Relaxed structures: Ge7S3SeTe3

In Ge7S3SeTe3, one Ge atom in 14 (site 3 of 7) was replaced by C or Sn. All runs used one cell of 28 atoms, in which the atoms and the lattice relaxed.

Ge7S3SeTe3 (P1), relaxed in PBEsol:
28
Lattice="-0.1538 -3.9533 4.1651 0.1107 -3.9696 -4.1823 19.6421 2.0886 0.057" pbc="T T T"
S 3.125 -3.842 -3.264
Ge 5.563 -3.857 -3.215
Ge 11.162 -3.914 -2.934
S 8.623 -3.907 -2.782
Te 14.197 -3.92 -2.529
Ge 2.76 -5.831 -1.765
Ge 2.781 -1.87 -1.757
Ge 8.491 -5.852 -1.212
Ge 8.513 -1.891 -1.203
Te 5.614 -5.819 -1.05
Te 5.636 -1.857 -1.041
Se 11.239 -5.87 -0.555
Ge 0.136 -4.082 -0.645
Ge 13.912 -1.923 -0.606
Se 11.261 -1.908 -0.546
Te 17.03 -1.975 -0.314
S 2.993 -3.833 0.909
Ge 5.431 -3.848 0.959
Ge 11.03 -3.906 1.24
S 8.49 -3.899 1.391
Te 14.065 -3.911 1.645
Ge 17.011 -3.963 1.65
Ge 17.033 -0.001 1.659
S -0.032 -6.031 1.939
S -0.011 -2.07 1.947
Ge 0.004 -4.074 3.529
Ge 13.78 -1.914 3.567
Te 16.898 -1.967 3.86

Ge7S3SeTe3 (P1), relaxed in r2SCAN:
28
Lattice="-0.0293 -3.9179 4.4278 0.0047 -3.921 -4.4343 20.2105 2.0162 0.6178" pbc="T T T"
Ge 5.584 -3.728 -3.218
S 3.209 -3.719 -2.978
Te 14.511 -3.951 -2.29
S 8.941 -3.902 -2.332
Ge 2.923 -5.635 -1.452
Ge 2.935 -1.715 -1.449
Ge 0.055 -4.117 -1.255
Ge 8.832 -5.841 -0.803
Ge 8.844 -1.922 -0.8
Te 5.648 -5.682 -0.74
Te 5.66 -1.762 -0.737
Ge 14.351 -1.986 -0.429
Se 11.494 -5.868 -0.137
Se 11.506 -1.948 -0.134
Te 17.512 -2.044 -0.022
Ge 5.567 -3.726 1.213
S 3.192 -3.718 1.454
Ge 11.426 -3.914 1.628
Ge 11.438 0.005 1.631
Ge 17.602 -4.004 1.931
Ge 17.614 -0.084 1.934
S 8.924 -3.9 2.099
Te 14.494 -3.949 2.141
S 20.061 -4.01 2.275
S 20.074 -0.09 2.279
Ge 0.038 -4.115 3.176
Ge 14.334 -1.984 4.002
Te 17.495 -2.042 4.409

C substituting for Ge (site 3 of 7) in Ge7S3SeTe3 (P1), 1 in 14, relaxed in PBEsol (doubtful):
28
Lattice="-0.207 -3.9032 4.1451 0.1856 -3.9214 -4.1605 19.4877 2.0138 -0.2214" pbc="T T T"
S 3.159 -3.867 -3.405
Ge 5.697 -3.885 -3.346
S 8.536 -3.893 -3.036
Te 14.03 -3.691 -2.567
S 0.113 -5.9 -1.963
Ge 2.811 -5.819 -1.863
S 0.146 -1.976 -1.928
Ge 2.862 -1.927 -1.84
Ge 8.598 -1.939 -1.475
Te 5.631 -5.828 -1.194
Te 5.729 -1.905 -1.177
C 13.6 -1.909 -1.24
Se 11.521 -1.908 -0.949
Se 11.206 -5.836 -0.813
Te 16.83 -5.834 -0.378
Ge 0.015 -3.945 -0.279
Te 16.726 -1.936 -0.335
S 2.944 -3.869 0.757
Ge 5.427 -3.868 0.795
Ge 10.988 -3.853 0.91
Ge 11.032 -0.031 0.888
S 8.385 -3.913 1.122
Te 13.85 -4.056 1.586
Ge 16.84 -3.916 1.629
Ge 16.868 0.042 1.606
Ge 8.285 -1.909 2.717
Ge 13.659 -1.907 3.368
Ge -0.05 -3.933 3.814

Sn substituting for Ge (site 3 of 7) in Ge7S3SeTe3 (P1), 1 in 14, relaxed in PBEsol:
28
Lattice="-0.0514 -3.9625 4.2442 0.0601 -3.9687 -4.2497 19.6523 1.9614 0.4307" pbc="T T T"
S 3.105 -3.856 -2.909
Ge 5.521 -3.86 -2.938
Ge 11.112 -3.971 -2.731
S 8.578 -3.988 -2.486
Ge 2.78 -5.771 -1.411
Ge 2.748 -1.803 -1.41
Ge 0.262 -4.117 -1.131
Ge 8.508 -5.929 -0.934
Ge 8.467 -1.969 -0.922
Te 5.558 -5.831 -0.706
Te 5.52 -1.869 -0.706
Sn 13.959 -2.016 -0.388
Se 11.233 -5.961 -0.315
Se 11.124 -1.996 -0.267
Te 17.186 -2.115 -0.214
Ge 5.462 -3.856 1.311
S 3.049 -3.846 1.342
Ge 11.053 -4.011 1.513
S 0.037 -6.042 1.585
S 0.034 -2.086 1.592
Ge 17.192 -4.107 1.774
S 8.521 -3.987 1.76
Te 14.15 -4.005 1.81
Te 14.142 -0.059 1.835
Ge 17.197 -0.128 1.785
Ge 0.144 -4.117 3.133
Ge 13.879 -2.019 3.791
Te 17.051 -2.117 4.032

Sn substituting for Ge (site 3 of 7) in Ge7S3SeTe3 (P1), 1 in 14, relaxed in HSEsol (doubtful):
28
Lattice="-0.0248 -3.9089 4.3361 0.0142 -3.9089 -4.3362 19.9384 1.9809 0.6098" pbc="T T T"
Ge 5.496 -3.91 -3.037
S 3.13 -3.907 -2.84
Ge 11.245 -3.868 -2.695
S 8.76 -3.895 -2.313
Ge 2.84 -5.858 -1.323
Ge 0.187 -3.9 -1.287
Ge 2.835 -1.95 -1.326
Ge 8.686 -5.857 -0.785
Ge 8.666 -1.948 -0.766
Te 5.542 -5.864 -0.637
Te 5.532 -1.957 -0.641
Sn 14.186 -1.935 -0.329
Se 11.331 -5.854 -0.185
Se 11.275 -1.945 -0.105
Te 17.425 -1.922 -0.072
Ge 5.474 -3.908 1.302
S 3.109 -3.902 1.499
Ge 11.231 -3.933 1.64
Ge 17.469 -3.884 1.867
Ge 17.473 0.042 1.87
S 8.741 -3.897 2.026
Te 14.334 -3.881 1.982
Te 14.346 0.005 1.986
S 19.897 -3.875 2.151
S 19.902 0.035 2.154
Ge 0.106 -3.899 3.067
Ge 14.088 -1.939 3.864
Te 17.337 -1.922 4.251
